Relaxed structures: Ga3Al5P7As

One point defect at a time was put into Ga3Al5P7As: P vacancy (site 3 of 7); Ga vacancy (site 2 of 3); Ga interstitial. The perfect cell has 48 atoms. Its lattice was held, and the atoms relaxed.

A neutral P vacancy (site 3 of 7) in Ga3Al5P7As (R3m), 48-atom cell, relaxed in r2SCAN:
47
Lattice="-5.8276 3.3646 0 5.8276 3.3646 0 -1.9425 -1.1215 -25.3765" pbc="T T T"
Ga -1.895 -1.094 -25.305
Ga -3.849 2.257 -25.321
Ga 0.03 2.267 -25.321
P 1.984 1.146 -24.542
P -1.908 1.156 -24.497
P 0.047 4.498 -24.497
Al 2.049 1.183 -22.171
Al -1.915 1.203 -22.101
Al 0.084 4.469 -22.101
P 0.06 0.035 -21.455
P -1.886 3.449 -21.266
P 2.044 3.372 -21.266
Ga 0.377 0.217 -19.184
Ga 2.184 3.247 -18.819
Ga -1.924 3.632 -18.819
P -3.829 2.22 -18.264
P 0.008 2.303 -18.264
Al 3.704 2.139 -16.31
Al -3.993 2.192 -15.925
Al -0.098 2.175 -15.925
P -2.047 0.987 -15.272
P -0.169 4.462 -15.272
P 1.869 1.079 -15.204
Al -2.012 1.041 -12.878
Al -0.104 4.466 -12.878
Al 1.899 1.096 -12.828
As -0.057 -0.033 -11.951
As -2.004 3.297 -11.958
As 1.853 3.345 -11.958
Al -0.038 -0.022 -9.482
Al -1.979 3.335 -9.487
Al 1.899 3.348 -9.487
P -3.92 2.224 -8.686
P -0.034 2.222 -8.686
P 3.846 2.221 -8.701
Ga -3.898 2.235 -6.304
Ga -0.014 2.236 -6.304
Ga 3.87 2.234 -6.314
P -1.953 1.113 -5.504
P 1.933 1.116 -5.505
P -0.013 4.482 -5.504
Al -1.928 1.126 -3.116
Al 1.956 1.129 -3.12
Al 0.011 4.496 -3.116
P 0.021 0.012 -2.316
P -1.928 3.372 -2.325
P 1.956 3.373 -2.325

A neutral P vacancy (site 3 of 7) in Ga3Al5P7As (R3m), 48-atom cell, relaxed in PBEsol:
47
Lattice="-5.8173 3.3586 0 5.8173 3.3586 0 -1.9391 -1.1195 -25.3344" pbc="T T T"
Ga -1.893 -1.093 -25.254
Ga -3.845 2.252 -25.273
Ga 0.027 2.262 -25.273
P 1.978 1.142 -24.498
P -1.908 1.154 -24.45
P 0.046 4.488 -24.45
Al -1.917 1.204 -22.056
Al 2.045 1.18 -22.128
Al 0.084 4.455 -22.056
P 0.055 0.032 -21.422
P -1.885 3.445 -21.211
P 2.042 3.362 -21.211
Ga 0.366 0.211 -19.146
Ga 2.196 3.227 -18.775
Ga -1.925 3.647 -18.775
P -3.812 2.212 -18.238
P 0.01 2.31 -18.238
Al 3.692 2.132 -16.337
Al -3.989 2.186 -15.9
Al -0.101 2.17 -15.9
P -2.047 0.969 -15.266
P -0.184 4.46 -15.266
P 1.873 1.082 -15.193
Al -2.006 1.034 -12.875
Al -0.108 4.463 -12.875
Al 1.904 1.099 -12.82
As -0.051 -0.03 -11.936
As -1.997 3.286 -11.944
As 1.847 3.345 -11.944
Al -0.034 -0.02 -9.467
Al -1.972 3.329 -9.473
Al 1.897 3.345 -9.473
P -3.911 2.222 -8.666
P -0.031 2.22 -8.666
P 3.841 2.218 -8.685
Ga -3.89 2.232 -6.29
Ga -0.012 2.233 -6.29
Ga 3.865 2.231 -6.303
P -1.948 1.111 -5.493
P 1.93 1.115 -5.495
P -0.012 4.475 -5.493
Al -1.925 1.123 -3.108
Al 1.952 1.127 -3.112
Al 0.011 4.489 -3.108
P 0.021 0.012 -2.302
P -1.926 3.365 -2.314
P 1.951 3.367 -2.314

A neutral Ga vacancy (site 2 of 3) in Ga3Al5P7As (R3m), 48-atom cell, relaxed in r2SCAN:
47
Lattice="-5.8276 3.3646 0 5.8276 3.3646 0 -1.9425 -1.1215 -25.3765" pbc="T T T"
Ga -3.883 2.244 -25.328
Ga 0 2.244 -25.327
Ga -1.941 5.607 -25.327
P -1.941 1.129 -24.547
P -3.878 4.483 -24.547
P -0.005 4.483 -24.547
Al -1.941 1.152 -22.149
Al -3.858 4.472 -22.149
Al -0.024 4.472 -22.15
P 0.001 0.001 -21.437
P -1.941 3.366 -21.354
P 1.944 3.365 -21.437
Ga 0 -0.001 -19.071
Ga 1.942 3.365 -19.071
P -3.814 2.284 -18.354
P -0.072 2.284 -18.355
P -1.943 5.525 -18.355
Al -3.871 2.251 -15.988
Al -0.018 2.251 -15.988
Al -1.944 5.588 -15.988
P -1.944 1.114 -15.175
P 1.935 1.124 -15.175
P 0.003 4.488 -15.174
Al -1.944 1.117 -12.802
Al 1.938 1.123 -12.802
Al 0.002 4.487 -12.801
As -0.001 0 -11.898
As -1.944 3.364 -11.906
As 1.942 3.364 -11.898
Al -0.001 0 -9.441
Al -1.943 3.364 -9.445
Al 1.942 3.364 -9.441
P -3.885 2.243 -8.657
P -0.001 2.243 -8.658
P -1.943 5.606 -8.658
Ga -3.885 2.243 -6.283
Ga 0 2.244 -6.283
Ga -1.942 5.607 -6.283
P -1.942 1.121 -5.493
P 1.943 1.122 -5.493
P 0 4.486 -5.49
Al -1.942 1.122 -3.113
Al 1.943 1.122 -3.113
Al 0.001 4.487 -3.109
P 0.001 0.003 -2.332
P -1.943 3.364 -2.333
P 1.945 3.364 -2.332

A neutral Ga vacancy (site 2 of 3) in Ga3Al5P7As (R3m), 48-atom cell, relaxed in PBEsol:
47
Lattice="-5.8173 3.3586 0 5.8173 3.3586 0 -1.9391 -1.1195 -25.3344" pbc="T T T"
Ga -3.878 2.239 -25.263
Ga 0.003 2.239 -25.262
Ga 3.88 2.242 -25.262
P -1.938 1.133 -24.481
P -3.866 4.473 -24.481
P -0.009 4.473 -24.482
Al -1.937 1.179 -22.083
Al -3.826 4.45 -22.083
Al -0.048 4.45 -22.085
P 0.002 0.001 -21.4
P 1.941 3.36 -21.4
P -1.937 3.36 -21.164
Ga 0 -0.001 -19.038
Ga 1.939 3.359 -19.038
P -3.753 2.312 -18.373
P -0.127 2.312 -18.375
P -1.94 5.451 -18.375
Al -3.86 2.25 -16.003
Al -0.024 2.25 -16.003
Al -1.941 5.572 -16.003
P -1.941 1.107 -15.184
P 1.927 1.124 -15.184
P 0.007 4.482 -15.183
Al -1.94 1.112 -12.811
Al 1.932 1.122 -12.811
Al 0.004 4.48 -12.809
As -0.002 -0.001 -11.89
As -1.941 3.357 -11.905
As 1.938 3.358 -11.89
Al 0 0 -9.43
Al -1.94 3.358 -9.438
Al 1.939 3.358 -9.43
P -3.878 2.239 -8.641
P -0.002 2.24 -8.641
P -1.939 5.596 -8.641
Ga -3.878 2.239 -6.268
Ga -0.001 2.24 -6.268
Ga -1.938 5.596 -6.268
P -1.939 1.119 -5.479
P 1.939 1.12 -5.479
P 0.001 4.479 -5.473
Al -1.938 1.12 -3.097
Al 1.94 1.12 -3.097
Al 0.002 4.479 -3.089
P 0.001 0.004 -2.308
P -1.941 3.358 -2.309
P 1.943 3.357 -2.308

A neutral Ga interstitial in Ga3Al5P7As (R3m), 48-atom cell, spin-polarized, relaxed in r2SCAN:
49
Lattice="-5.8276 3.3646 0 5.8276 3.3646 0 -1.9425 -1.1215 -25.3765" pbc="T T T"
Ga -3.885 2.244 -25.341
Ga 0 2.243 -25.341
Ga -1.941 5.607 -25.341
P -1.943 1.122 -24.577
P 1.943 1.122 -24.576
P 0.001 4.486 -24.576
Al -1.943 1.121 -22.222
Al 1.942 1.121 -22.218
Al 0 4.486 -22.218
P -0.002 0.001 -21.464
P -1.943 3.363 -21.464
P 1.943 3.365 -21.463
Ga -0.005 -0.001 -19.111
Ga -1.946 3.36 -19.111
Ga 1.941 3.364 -19.111
P -3.894 2.244 -18.342
P 0.001 2.243 -18.343
P -1.946 5.6 -18.342
Al -3.911 2.255 -15.997
Al 0.019 2.254 -15.999
Al -1.946 5.579 -15.997
P -1.946 1.12 -15.305
P 1.938 1.12 -15.2
P -0.003 4.483 -15.2
Al -1.952 1.116 -13.008
Al -3.888 4.483 -12.85
Al -0.004 4.485 -12.85
As -5.805 3.347 -11.907
As 1.911 3.346 -11.906
As -1.947 3.393 -11.907
Ga -1.936 1.126 -10.427
Al -5.732 3.315 -9.336
Al 1.855 3.314 -9.345
Al -1.938 3.472 -9.336
P -3.844 2.223 -8.559
P -0.034 2.224 -8.56
P 3.888 2.288 -8.559
Ga -3.88 2.246 -6.185
Ga 0.003 2.245 -6.186
Ga 3.891 2.246 -6.185
P -1.939 1.124 -5.433
P 1.946 1.124 -5.442
P 0.004 4.488 -5.442
Al -1.94 1.123 -3.073
Al 1.946 1.124 -3.076
Al 0.003 4.488 -3.076
P -5.824 3.366 -2.325
P -1.94 3.367 -2.325
P 1.945 3.366 -2.324

A neutral Ga interstitial in Ga3Al5P7As (R3m), 48-atom cell, spin-polarized, relaxed in PBEsol:
49
Lattice="-5.8173 3.3586 0 5.8173 3.3586 0 -1.9391 -1.1195 -25.3344" pbc="T T T"
Ga -3.878 2.242 -25.298
Ga -0.002 2.238 -25.298
Ga -1.937 5.596 -25.298
P -1.94 1.119 -24.541
P 1.939 1.121 -24.539
P 0.001 4.477 -24.539
Al -1.94 1.119 -22.186
Al 1.939 1.119 -22.182
Al 0 4.478 -22.182
P -0.002 0.001 -21.428
P -1.94 3.356 -21.428
P 1.94 3.359 -21.426
Ga -0.006 -0.001 -19.079
Ga -1.943 3.354 -19.079
Ga 1.938 3.358 -19.078
P -3.888 2.24 -18.317
P 0.001 2.239 -18.317
P -1.943 5.589 -18.317
Al -3.905 2.251 -15.972
Al 0.02 2.25 -15.974
Al -1.942 5.568 -15.972
P -1.942 1.118 -15.288
P 1.935 1.118 -15.174
P -0.003 4.475 -15.174
Al -1.948 1.115 -12.986
Al -3.88 4.475 -12.827
Al -0.004 4.478 -12.827
As -5.8 3.345 -11.876
As 1.913 3.344 -11.876
As -1.943 3.38 -11.876
Ga -1.933 1.123 -10.373
Al -5.687 3.289 -9.329
Al 1.817 3.288 -9.337
Al -1.934 3.506 -9.329
P -3.805 2.201 -8.545
P -0.065 2.201 -8.546
P 3.882 2.322 -8.545
Ga -3.867 2.24 -6.175
Ga -0.002 2.238 -6.176
Ga 3.884 2.248 -6.175
P -1.936 1.121 -5.416
P 1.942 1.122 -5.443
P 0.004 4.48 -5.443
Al -1.936 1.121 -3.061
Al 1.942 1.122 -3.076
Al 0.004 4.48 -3.076
P -5.811 3.358 -2.321
P -1.936 3.364 -2.321
P 1.94 3.359 -2.32
